Relaxed structures: Pb4S2SeTe

Films of Pb4S2SeTe with (10-10) faces were cut to different thicknesses. Each has the bulk's composition, and bare surfaces. The in-plane lattice was held at the bulk's, and all atoms relaxed.

Pb4S2SeTe (R-3m), relaxed in r2SCAN+rVV10:
{"group": "R-3m", "cell": {"a": 4.334, "c": 42.371}, "sites": [["Pb", "6c", 0, 0, 0.1247], ["Pb", "6c", 0, 0, 0.3806], ["S", "6c", 0, 0, 0.2475], ["Se", "3b", 0, 0, 0.5], ["Te", "3a", 0, 0, 0]]}

The (10-10) surface of Pb4S2SeTe (R-3m), 3.7 Å film, relaxed in HSE06:
24
Lattice="4.3501 0 0 0 42.6671 0 0 0 15.4845" pbc="T T F"
Pb 0 12.325 5.886
Pb 2.175 8.33 6.215
Pb 2.175 18.706 6.292
Te 2.175 14.509 6.377
Pb 2.175 30.118 6.361
Se 2.175 21.328 6.689
Pb 2.175 40.727 6.752
S 2.175 10.761 6.96
Pb 0 34.23 7.292
S 2.175 32.37 7.536
S 0 39.039 7.457
Se 0 7.111 7.742
Te 0 28.445 7.742
S 2.175 24.52 7.949
S 0 17.85 8.027
Pb 0 22.66 8.193
S 2.175 3.461 8.525
Pb 2.175 16.163 8.733
Se 2.175 35.562 8.796
Pb 2.175 26.771 9.124
Te 2.175 42.38 9.108
Pb 2.175 38.184 9.193
Pb 2.175 5.893 9.269
Pb 0 1.898 9.598

The (10-10) surface of Pb4S2SeTe (R-3m), 3.7 Å film, relaxed in PBEsol:
24
Lattice="4.3031 0 0 0 42.1034 0 0 0 15.4845" pbc="T T F"
Pb 0 12.197 5.837
Pb 2.152 8.254 6.245
Te 2.152 14.385 6.291
Pb 2.152 18.382 6.292
Pb 2.152 29.741 6.378
Se 2.152 21.016 6.674
Pb 2.152 40.206 6.768
S 2.152 10.695 6.983
Pb 0 33.839 7.281
S 0 38.496 7.419
S 2.152 31.99 7.565
Se 0 7.017 7.742
Te 0 28.069 7.742
S 2.152 24.147 7.919
S 0 17.641 8.065
Pb 0 22.299 8.203
S 2.152 3.339 8.501
Pb 2.152 15.932 8.716
Se 2.152 35.122 8.81
Pb 2.152 26.397 9.106
Pb 2.152 5.78 9.239
Pb 2.152 37.756 9.193
Te 2.152 41.753 9.193
Pb 0 1.838 9.648

The (10-10) surface of Pb4S2SeTe (R-3m), 3.7 Å film, relaxed in r2SCAN:
24
Lattice="4.3594 0 0 0 42.6487 0 0 0 15.4845" pbc="T T F"
Pb 0 12.272 5.912
Pb 2.18 8.322 6.219
Pb 2.18 18.684 6.261
Te 2.18 14.473 6.381
Pb 2.18 30.107 6.358
Se 2.18 21.304 6.703
Pb 2.18 40.703 6.763
S 2.18 10.736 7.042
Pb 0 34.214 7.288
S 0 39.008 7.477
S 2.18 32.346 7.572
Se 0 7.108 7.742
Te 0 28.433 7.742
S 2.18 24.519 7.913
S 0 17.857 8.007
Pb 0 22.651 8.196
S 2.18 3.48 8.443
Pb 2.18 16.162 8.721
Se 2.18 35.561 8.781
Pb 2.18 26.758 9.126
Te 2.18 42.392 9.103
Pb 2.18 38.181 9.223
Pb 2.18 5.894 9.265
Pb 0 1.944 9.573

The (10-10) surface of Pb4S2SeTe (R-3m), 3.7 Å film, relaxed in r2SCAN+rVV10:
24
Lattice="4.3347 0 0 0 42.3568 0 0 0 15.4845" pbc="T T F"
Pb 0 12.19 5.956
Pb 2.167 18.516 6.25
Pb 2.167 8.315 6.254
Te 2.167 14.403 6.376
Pb 2.167 29.918 6.368
Se 2.167 21.134 6.679
Pb 2.167 40.427 6.741
S 2.167 10.698 7.157
Pb 0 34.006 7.301
S 0 38.732 7.459
S 2.167 32.137 7.614
Se 0 7.059 7.742
Te 0 28.238 7.742
S 2.167 24.339 7.871
S 0 17.744 8.026
Pb 0 22.469 8.184
S 2.167 3.421 8.327
Pb 2.167 16.049 8.744
Se 2.167 35.341 8.806
Pb 2.167 26.558 9.117
Te 2.167 42.072 9.109
Pb 2.167 5.804 9.23
Pb 2.167 37.96 9.235
Pb 0 1.929 9.529

The (10-10) surface of Pb4S2SeTe (R-3m), 5.0 Å film, relaxed in HSE06:
32
Lattice="4.3501 0 0 0 42.6671 0 0 0 16.7268" pbc="T T F"
S 2.175 3.354 6.802
Pb 2.175 9.289 6.78
Te 0 28.668 6.825
Pb 2.175 30.8 6.772
Te 2.175 12.908 6.867
Pb 2.175 20.407 6.933
S 2.175 24.667 6.868
Pb 2.175 41.751 6.98
Se 0 7.438 7.081
Se 2.175 34.265 7.197
S 0 18.735 7.288
S 0 40.077 7.273
Pb 2.175 37.088 7.69
Pb 2.175 15.878 7.788
Pb 0 2.065 7.881
Pb 0 23.378 7.949
Pb 2.175 5.067 8.778
Pb 2.175 26.379 8.846
Pb 0 12.567 8.939
Pb 0 34.024 9.037
S 2.175 9.709 9.439
S 2.175 31.035 9.454
Se 0 36.847 9.529
Se 2.175 21.006 9.646
Pb 0 29.361 9.746
Pb 0 8.037 9.794
S 0 3.777 9.859
Te 0 15.536 9.86
Pb 0 19.155 9.946
S 0 25.091 9.925
Te 2.175 42.444 9.902
Pb 0 40.311 9.955

The (10-10) surface of Pb4S2SeTe (R-3m), 5.0 Å film, relaxed in PBEsol:
32
Lattice="4.3031 0 0 0 42.1034 0 0 0 16.7268" pbc="T T F"
S 2.152 3.25 6.804
Pb 2.152 9.223 6.807
Te 0 28.284 6.815
Pb 2.152 30.449 6.821
Te 2.152 12.722 6.869
S 2.152 24.278 6.862
Pb 2.152 20.176 6.959
Pb 2.152 41.236 6.993
Se 0 7.331 7.051
Se 2.152 33.8 7.17
S 0 39.509 7.228
S 0 18.45 7.259
Pb 2.152 36.639 7.707
Pb 2.152 15.709 7.779
Pb 0 1.986 7.952
Pb 0 23.014 8.014
Pb 2.152 5.055 8.713
Pb 2.152 26.083 8.775
Pb 0 12.36 8.947
Pb 0 33.534 9.019
S 2.152 9.619 9.468
S 2.152 30.663 9.499
Se 0 36.372 9.556
Se 2.152 20.738 9.675
Pb 0 28.937 9.734
Pb 0 7.893 9.768
S 0 3.791 9.865
Te 0 15.347 9.858
Pb 0 18.846 9.919
S 0 24.819 9.923
Pb 0 39.724 9.906
Te 2.152 41.889 9.912

The (10-10) surface of Pb4S2SeTe (R-3m), 5.0 Å film, relaxed in r2SCAN:
32
Lattice="4.3594 0 0 0 42.6487 0 0 0 16.7268" pbc="T T F"
S 2.18 3.376 6.79
Pb 2.18 9.275 6.767
Te 0 28.645 6.822
Pb 2.18 30.792 6.759
Te 2.18 12.905 6.858
Pb 2.18 20.412 6.931
S 2.18 24.661 6.859
Pb 2.18 41.736 6.98
Se 0 7.414 7.078
Se 2.18 34.255 7.189
S 0 18.73 7.297
S 0 40.049 7.28
Pb 2.18 37.089 7.697
Pb 2.18 15.888 7.793
Pb 0 2.069 7.865
Pb 0 23.353 7.937
Pb 2.18 5.079 8.79
Pb 0 12.545 8.934
Pb 2.18 26.364 8.862
Pb 0 33.993 9.029
S 2.18 9.703 9.43
S 2.18 31.032 9.447
Se 0 36.826 9.538
Se 2.18 21.018 9.649
Pb 0 29.346 9.747
Pb 0 8.02 9.796
S 0 3.771 9.867
Te 0 15.528 9.869
S 0 25.056 9.936
Te 2.18 42.436 9.905
Pb 0 19.157 9.96
Pb 0 40.289 9.968

The (10-10) surface of Pb4S2SeTe (R-3m), 5.0 Å film, relaxed in r2SCAN+rVV10:
32
Lattice="4.3347 0 0 0 42.3568 0 0 0 16.7268" pbc="T T F"
S 2.167 3.376 6.792
Pb 2.167 9.197 6.774
Te 0 28.409 6.838
Pb 2.167 30.568 6.769
Te 2.167 12.801 6.87
Pb 2.167 20.301 6.926
S 2.167 24.511 6.853
Pb 2.167 41.475 6.972
Se 0 7.323 7.087
Se 2.167 34.009 7.192
S 0 18.606 7.295
S 0 39.776 7.275
Pb 2.167 36.849 7.69
Pb 2.167 15.795 7.778
Pb 0 2.047 7.855
Pb 0 23.182 7.92
Pb 2.167 5.056 8.807
Pb 0 12.443 8.948
Pb 2.167 26.191 8.872
Pb 0 33.746 9.037
S 2.167 9.632 9.432
S 2.167 30.819 9.452
Se 0 36.585 9.535
Se 2.167 20.915 9.64
Pb 0 7.937 9.801
Pb 0 29.12 9.755
S 0 3.727 9.874
Te 0 15.437 9.857
S 0 24.862 9.935
Te 2.167 42.185 9.889
Pb 0 19.041 9.952
Pb 0 40.027 9.957

The (10-10) surface of Pb4S2SeTe (R-3m), 6.2 Å film, relaxed in HSE06:
40
Lattice="4.3501 0 0 0 42.6671 0 0 0 17.969" pbc="T T F"
S 2.175 2.895 5.64
Pb 2.175 8.979 5.849
S 2.175 24.553 6.248
Te 2.175 15.813 6.497
Pb 0 1.495 6.66
Pb 0 13.755 6.711
Se 0 7.436 7.017
Pb 0 22.991 6.986
S 2.175 11.193 7.082
Pb 2.175 4.989 7.251
Pb 2.175 19.049 7.3
Se 2.175 36.7 7.594
Pb 2.175 39.863 7.727
Te 0 29.176 8.141
Pb 0 34.995 8.096
Pb 2.175 26.373 8.182
Pb 2.175 31.276 8.297
S 0 3.427 8.635
S 0 18.101 8.757
Te 2.175 0 8.985
Se 2.175 21.334 8.985
S 0 24.567 9.212
S 0 39.24 9.334
Pb 2.175 11.391 9.672
Te 0 13.491 9.828
Pb 2.175 16.294 9.787
Pb 0 7.673 9.873
Pb 2.175 2.804 10.242
Se 2.175 5.967 10.375
Pb 2.175 23.618 10.669
Pb 2.175 37.678 10.718
S 2.175 31.474 10.887
Pb 0 19.676 10.983
Se 0 35.231 10.952
Pb 0 28.912 11.258
Pb 0 41.172 11.309
Te 2.175 26.854 11.472
S 2.175 18.114 11.721
Pb 2.175 33.688 12.12
S 2.175 39.772 12.329

The (10-10) surface of Pb4S2SeTe (R-3m), 6.2 Å film, relaxed in PBEsol:
40
Lattice="4.3031 0 0 0 42.1034 0 0 0 17.969" pbc="T T F"
S 2.152 2.846 5.686
Pb 2.152 8.863 5.852
S 2.152 24.189 6.27
Te 2.152 15.568 6.569
Pb 0 1.445 6.724
Pb 0 13.497 6.838
Se 0 7.306 6.996
Pb 0 22.611 7.024
S 2.152 11.079 7.1
Pb 2.152 4.941 7.296
Pb 2.152 18.769 7.29
Se 2.152 36.171 7.595
Pb 2.152 39.306 7.699
Te 0 28.795 8.035
Pb 0 34.454 8.144
Pb 2.152 26.042 8.171
Pb 2.152 30.915 8.269
S 0 3.414 8.662
S 0 17.856 8.77
Te 2.152 0 8.985
Se 2.152 21.052 8.985
S 0 24.247 9.199
S 0 38.69 9.307
Pb 2.152 11.189 9.7
Pb 0 7.649 9.825
Pb 2.152 16.061 9.799
Te 0 13.309 9.935
Pb 2.152 2.798 10.27
Se 2.152 5.933 10.374
Pb 2.152 23.335 10.679
Pb 2.152 37.162 10.673
Pb 0 19.492 10.945
S 2.152 31.025 10.869
Se 0 34.798 10.973
Pb 0 28.606 11.131
Pb 0 40.658 11.245
Te 2.152 26.535 11.4
S 2.152 17.914 11.699
Pb 2.152 33.24 12.117
S 2.152 39.257 12.283

The (10-10) surface of Pb4S2SeTe (R-3m), 6.2 Å film, relaxed in r2SCAN:
40
Lattice="4.3594 0 0 0 42.6487 0 0 0 17.969" pbc="T T F"
S 2.18 2.9 5.632
Pb 2.18 8.965 5.834
S 2.18 24.526 6.238
Te 2.18 15.784 6.509
Pb 0 1.492 6.652
Pb 0 13.716 6.735
Se 0 7.423 7.004
Pb 0 22.952 6.977
S 2.18 11.166 7.106
Pb 2.18 4.998 7.259
Pb 2.18 19.039 7.292
Se 2.18 36.648 7.593
Pb 2.18 39.842 7.717
Te 0 29.186 8.108
Pb 0 34.937 8.109
Pb 2.18 26.362 8.17
Pb 2.18 31.301 8.264
S 0 3.427 8.637
S 0 18.105 8.769
Te 2.18 0 8.985
Se 2.18 21.324 8.985
S 0 24.543 9.2
S 0 39.222 9.332
Pb 2.18 11.347 9.705
Pb 2.18 16.286 9.799
Pb 0 7.712 9.86
Te 0 13.463 9.861
Pb 2.18 2.806 10.252
Se 2.18 6.001 10.376
Pb 2.18 23.61 10.677
Pb 2.18 37.651 10.71
S 2.18 31.482 10.863
Pb 0 19.697 10.992
Se 0 35.226 10.965
Pb 0 28.933 11.234
Pb 0 41.157 11.318
Te 2.18 26.865 11.46
S 2.18 18.123 11.731
Pb 2.18 33.684 12.135
S 2.18 39.749 12.337

The (10-10) surface of Pb4S2SeTe (R-3m), 6.2 Å film, relaxed in r2SCAN+rVV10:
40
Lattice="4.3347 0 0 0 42.3568 0 0 0 17.969" pbc="T T F"
S 2.167 2.865 5.638
Pb 2.167 8.903 5.812
S 2.167 24.353 6.261
Te 2.167 15.674 6.503
Pb 0 1.455 6.663
Pb 0 13.604 6.743
Se 0 7.358 6.974
Pb 0 22.769 6.999
S 2.167 11.08 7.119
Pb 2.167 4.964 7.259
Pb 2.167 18.915 7.267
Se 2.167 36.368 7.62
Pb 2.167 39.564 7.711
Te 0 28.979 8.108
Pb 2.167 26.185 8.19
Pb 0 34.655 8.155
Pb 2.167 31.101 8.253
S 0 3.403 8.637
S 0 17.99 8.751
Te 2.167 0 8.985
Se 2.167 21.178 8.985
S 0 24.366 9.218
S 0 38.954 9.332
Pb 2.167 11.256 9.716
Pb 0 7.701 9.814
Pb 2.167 16.172 9.779
Te 0 13.378 9.861
Pb 2.167 2.793 10.258
Se 2.167 5.988 10.349
Pb 2.167 23.442 10.702
Pb 2.167 37.393 10.71
S 2.167 31.277 10.85
Pb 0 19.588 10.97
Se 0 34.999 10.995
Pb 0 28.753 11.226
Pb 0 40.902 11.306
Te 2.167 26.683 11.466
S 2.167 18.004 11.708
Pb 2.167 33.454 12.157
S 2.167 39.492 12.331
